Relaxed structures: Zr5Sb4

The amount of Hf in Zr5Sb4 was varied, by putting it in place of one Zr atom (7-fold site) in cells of 36 and 18 atoms. In each cell the atoms and the lattice relaxed.

Hf substituting for Zr (7-fold site) in Zr5Sb4 (P63/mcm), 5% Hf, relaxed in r2SCAN (VASP):
{"group": "Amm2", "cell": {"a": 11.897, "b": 15.276, "c": 8.807}, "sites": [["Hf", "2a", 0, 0, 0.7179], ["Sb", "2a", 0, 0, 0.3901], ["Sb", "2b", 0.5, 0, 0.3897], ["Sb", "4c", 0.1239, 0, 0.9979], ["Sb", "4c", 0.2496, 0, 0.6097], ["Sb", "4c", 0.3748, 0, 0.9999], ["Sb", "4d", 0, 0.1945, 0.806], ["Sb", "4e", 0.5, 0.195, 0.8046], ["Sb", "8f", 0.2498, 0.195, 0.1951], ["Zr", "2b", 0.5, 0, 0.7198], ["Zr", "4c", 0.2491, 0, 0.2794], ["Zr", "4d", 0, 0.1404, 0.1414], ["Zr", "4e", 0.5, 0.1401, 0.1398], ["Zr", "8f", 0.1248, 0.1662, 0.5013], ["Zr", "8f", 0.25, 0.1402, 0.8601], ["Zr", "8f", 0.3749, 0.1666, 0.4997]]}

Hf substituting for Zr (7-fold site) in Zr5Sb4 (P63/mcm), 5% Hf, relaxed in PBEsol (VASP):
{"group": "Amm2", "cell": {"a": 11.775, "b": 15.115, "c": 8.719}, "sites": [["Hf", "2a", 0, 0, 0.7177], ["Sb", "2a", 0, 0, 0.3888], ["Sb", "2b", 0.5, 0, 0.3889], ["Sb", "4c", 0.1241, 0, 0.9985], ["Sb", "4c", 0.2497, 0, 0.6108], ["Sb", "4c", 0.3749, 0, 0.0002], ["Sb", "4d", 0, 0.194, 0.8061], ["Sb", "4e", 0.5, 0.1945, 0.8054], ["Sb", "8f", 0.2499, 0.1945, 0.1946], ["Zr", "2b", 0.5, 0, 0.7197], ["Zr", "4c", 0.2492, 0, 0.28], ["Zr", "4d", 0, 0.1406, 0.141], ["Zr", "4e", 0.5, 0.1403, 0.14], ["Zr", "8f", 0.1248, 0.1663, 0.501], ["Zr", "8f", 0.2501, 0.1402, 0.8598], ["Zr", "8f", 0.375, 0.1667, 0.4999]]}

Hf substituting for Zr (7-fold site) in Zr5Sb4 (P63/mcm), 10% Hf, relaxed in r2SCAN (VASP):
18
Lattice="0 0 5.954 8.81 -0.0113 0 -4.4148 7.624 0" pbc="T T T"
Zr 7.565 2.124 1.488
Sb 1.717 2.974 1.488
Sb 6.115 4.638 1.488
Zr 3.171 5.493 1.488
Zr -1.943 7.614 1.488
Sb 0.959 7.614 1.488
Sb 0.011 0.019 2.988
Zr 4.39 2.529 2.978
Zr -0.005 5.066 2.978
Hf 1.241 2.149 4.465
Sb 7.091 2.953 4.465
Sb 2.682 4.646 4.465
Zr 5.63 5.467 4.465
Sb -0.988 7.618 4.465
Zr 1.919 7.609 4.465
Sb 0.011 0.019 5.943
Zr 4.39 2.529 5.953
Zr -0.005 5.066 5.953

Hf substituting for Zr (7-fold site) in Zr5Sb4 (P63/mcm), 10% Hf, relaxed in PBEsol (VASP):
18
Lattice="0 0 5.8981 8.7144 -0.0075 0 -4.3637 7.5431 0" pbc="T T T"
Zr 7.484 2.106 1.475
Sb 1.695 2.936 1.475
Sb 6.047 4.6 1.475
Zr 3.137 5.434 1.475
Zr -1.918 7.534 1.475
Sb 0.96 7.536 1.475
Sb 0.009 0.016 2.958
Zr 4.346 2.505 2.951
Zr -0.004 5.016 2.951
Hf 1.229 2.129 4.424
Sb 7.018 2.919 4.424
Sb 2.661 4.608 4.424
Zr 5.572 5.412 4.424
Sb -0.981 7.538 4.424
Zr 1.901 7.532 4.424
Sb 0.009 0.016 5.889
Zr 4.346 2.505 5.897
Zr -0.004 5.016 5.897
